Monoclinic K3Na3H4F2 from first principles

K3Na3H4F2 was derived from K3H2F (P-3m1) by replacing 50% of the K by Na in an ordered pattern.

Our DFT code relaxed the cell in r2SCAN, with our DFT code's soft PAW datasets, plane waves to 500 eV, Gaussian smearing of 0.02 eV. That geometry also served for G0W0@r2SCAN (VASP). A copy was also relaxed with PBEsol (our DFT code).

Computing times, on virtual CPUs of a shared AMD EPYC server
Method | k-points | One run
r2SCAN (our DFT code) | 7×7×7 | 2.9 min on 1 CPU
PBEsol (our DFT code) | 7×7×7 | 1.8 min on 1 CPU
r2SCAN+D3(BJ) (our DFT code) | 7×7×7 | 1.7 min on 1 CPU
DD-r2SCANH (our DFT code) | 4×4×4 | 2.7 min on 2 CPUs
HSE06 (our DFT code) | 5×5×5 | 1.9 min on 2 CPUs
G0W0@r2SCAN (VASP) | 3×3×3 | not given
One run is the wall time to compute the 12-atom cell from scratch, at fixed geometry with those k-points, plus any analysis of its bands, orbitals and charges, which differs between methods. One run of DD-r2SCANH (our DFT code) leaves out the run for its permittivity. Semilocal runs correct the energies, forces and stresses of HSE06 (our DFT code) for a coarse k-mesh, and a single run's time leaves them out.

The G0W0@r2SCAN gap is rough, as its basis and k-mesh aren't fully converged.

The crystal is monoclinic (Cm). Its primitive cell in POSCAR format:
K3Na3H4F2
1.0
-1.8014 3.1201 0
-5.6343 -3.253 -0.0578
3.7878 0.1068 8.9308
H F K Na
4 2 3 3
Direct
0.9257 0.291 0.8513
0.4016 0.6947 0.8032
0.083 0.7514 0.166
0.5865 0.2368 0.1731
0.2522 0.2523 0.5044
0.7427 0.7916 0.4853
0.9968 0.9878 0.9937
0.1728 0.5102 0.3456
0.3317 0.0026 0.6633
0.5017 0.5083 0.0033
0.6709 0.0097 0.3418
0.8344 0.4637 0.6687

Method | Band gap (eV) | Formation energy (eV/atom) | Volume per atom (Å³) | Mean static permittivity
r2SCAN | 3.76 | −1.116 | 17.39 | 14.6
G0W0@r2SCAN | 6.20 | n/a | n/a | n/a
PBEsol | 3.12 | −1.002 | 17.20 | 15.9

In r2SCAN the gap is indirect; the valence edge is mainly H s. Local-orbital LDA in the program CP2K has no result, as its relaxation didn't settle in 14 steps. mBEEF in the program VASP has no result, as its relaxation didn't settle in 14 steps.

At 0 K, r2SCAN finds no imaginary vibration at the zone centre. Its r2SCAN energy of mixing from K3H2F and Na3H2F in the P-3m1 structure is +51 meV/atom.